Tetragonal Sr2Zn from first principles

This crystal was built from Sr2Au (I4/mcm) by replacing Au by Zn.

Method
r2SCAN: meta-GGA DFT (our DFT code), gave the structure
PBEsol: plane-wave DFT (our DFT code), relaxed for itself

Computing times, on virtual CPUs of a shared AMD EPYC server
Method | k-points | One run
r2SCAN (our DFT code) | 7×7×7 | 47 s on 1 CPU
PBEsol (our DFT code) | 7×7×7 | 24 s on 1 CPU
OFR2 (VASP) | 7×7×7 | not given
HSE06 (our DFT code) | 6×6×6 | 47 s on 6 CPUs
HISS (our DFT code) | 6×6×6 | 55 s on 6 CPUs
One run is the wall time to compute the 6-atom cell from scratch, at fixed geometry with those k-points, plus any analysis of its bands, orbitals and charges, which differs between methods.

The plasma energy is the unscreened one, from the bands' slopes on the Fermi surface, which was sampled on a fine grid of its own, and not on the k-mesh. It is not the plasmon's energy, which is shifted by transitions between bands. Among metals that have been measured, Drude fits to optical data mostly come within 10% of such values for simple and noble metals. They are up to about 40% lower for transition metals and their compounds, and lower still for strongly correlated ones. The mean over directions is a root mean square. The resistivity is only the part that phonons cause in a perfect, ordered crystal, by the Boltzmann equation with harmonic phonons and no thermal expansion. In tests, half of 74 compounds measured 1.1 to 2 times r2SCAN's value, or 1.2 to 2.1 times PBEsol's, in part from their defects. A quarter measured more, carbides often several times as much, and a few about a third less than was computed. The mean over directions is the inverse of the mean conductivity, and is near a polycrystal's value.

Properties
Method | Formation energy (eV/atom) | Volume per atom (Å³) | Resistivity from phonons at 300 K (mean over directions), in μΩ cm | Drude plasma energy (mean over directions), in eV
r2SCAN | −0.094 | 38.59 | 48.2 | 3.44
PBEsol | −0.076 | 36.55 | 64.7 | 2.94

It has no band gap in r2SCAN, and the states at the Fermi level are mainly Sr d and Zn p. It has none in HSE06 or HISS either.

Stability
At 0 K, r2SCAN finds no imaginary vibration in a supercell of 162 atoms, though local-orbital PBEsol in the program CP2K finds a vibration that is very soft or unstable.

Structure
Tetragonal, I4/mcm (No. 140), with a = 7.952 Å, c = 7.324 Å
Sr 8h (0.318, 0.182, 0)
Zn 4a (0, 0, 1/4)